Relaxed structures: KCaWNbO6

In KCaWNbO6, every Ca atom was replaced by Mg, Zn, Sr or Cd. Each began in the structure of KCaWNbO6, and the atoms and the lattice relaxed within its symmetry.

KCaWNbO6 (F-43m), unstable to distortion according to a learned potential, relaxed in TPSS (VASP):
{"group": "F-43m", "cell": {"a": 8.005}, "sites": [["Ca", "4c", 0.25, 0.25, 0.25], ["K", "4d", 0.25, 0.25, 0.75], ["Nb", "4a", 0, 0, 0], ["O", "24f", 0, 0, 0.2544], ["W", "4b", 0, 0, 0.5]]}

KCaWNbO6 (F-43m), unstable to distortion according to a learned potential, relaxed in LDA (SIESTA):
{"group": "F-43m", "cell": {"a": 7.844}, "sites": [["Ca", "4c", 0.25, 0.25, 0.25], ["K", "4d", 0.25, 0.25, 0.75], ["Nb", "4a", 0, 0, 0], ["O", "24f", 0, 0, 0.2532], ["W", "4b", 0, 0, 0.5]]}

KMgWNbO6 (F-43m), unstable to distortion according to a learned potential, relaxed in PBE (VASP):
{"group": "F-43m", "cell": {"a": 7.959}, "sites": [["K", "4d", 0.25, 0.25, 0.75], ["Mg", "4c", 0.25, 0.25, 0.25], ["Nb", "4a", 0, 0, 0], ["O", "24f", 0, 0, 0.2531], ["W", "4b", 0, 0, 0.5]]}

KZnWNbO6 (F-43m), unstable to distortion according to a learned potential, relaxed in PBE (VASP):
{"group": "F-43m", "cell": {"a": 7.954}, "sites": [["K", "4d", 0.25, 0.25, 0.75], ["Nb", "4a", 0, 0, 0], ["O", "24f", 0, 0, 0.2537], ["W", "4b", 0, 0, 0.5], ["Zn", "4c", 0.25, 0.25, 0.25]]}

KSrWNbO6 (F-43m), relaxed in PBE (VASP):
{"group": "F-43m", "cell": {"a": 8.032}, "sites": [["K", "4d", 0.25, 0.25, 0.75], ["Nb", "4a", 0, 0, 0], ["O", "24f", 0, 0, 0.2529], ["Sr", "4c", 0.25, 0.25, 0.25], ["W", "4b", 0, 0, 0.5]]}

KCdWNbO6 (F-43m), unstable to distortion according to a learned potential, relaxed in PBE (VASP):
{"group": "F-43m", "cell": {"a": 7.992}, "sites": [["Cd", "4c", 0.25, 0.25, 0.25], ["K", "4d", 0.25, 0.25, 0.75], ["Nb", "4a", 0, 0, 0], ["O", "24f", 0, 0, 0.2536], ["W", "4b", 0, 0, 0.5]]}

KCdWNbO6 (F-43m), unstable to distortion according to a learned potential, relaxed in TPSS (VASP):
{"group": "F-43m", "cell": {"a": 7.999}, "sites": [["Cd", "4c", 0.25, 0.25, 0.25], ["K", "4d", 0.25, 0.25, 0.75], ["Nb", "4a", 0, 0, 0], ["O", "24f", 0, 0, 0.2551], ["W", "4b", 0, 0, 0.5]]}

KCdWNbO6 (F-43m), unstable to distortion according to a learned potential, relaxed in LDA (SIESTA):
{"group": "F-43m", "cell": {"a": 7.839}, "sites": [["Cd", "4c", 0.25, 0.25, 0.25], ["K", "4d", 0.25, 0.25, 0.75], ["Nb", "4a", 0, 0, 0], ["O", "24f", 0, 0, 0.2538], ["W", "4b", 0, 0, 0.5]]}

KSrWNbO6 (F-43m), held on the lattice of KCaWNbO6, relaxed in r2SCAN (VASP):
{"group": "F-43m", "cell": {"a": 7.936}, "sites": [["K", "4d", 0.25, 0.25, 0.75], ["Nb", "4a", 0, 0, 0], ["O", "24f", 0, 0, 0.2529], ["Sr", "4c", 0.25, 0.25, 0.25], ["W", "4b", 0, 0, 0.5]]}

KSrWNbO6 (F-43m), held on the lattice of KCaWNbO6, relaxed in PBE (VASP):
{"group": "F-43m", "cell": {"a": 7.99}, "sites": [["K", "4d", 0.25, 0.25, 0.75], ["Nb", "4a", 0, 0, 0], ["O", "24f", 0, 0, 0.2528], ["Sr", "4c", 0.25, 0.25, 0.25], ["W", "4b", 0, 0, 0.5]]}
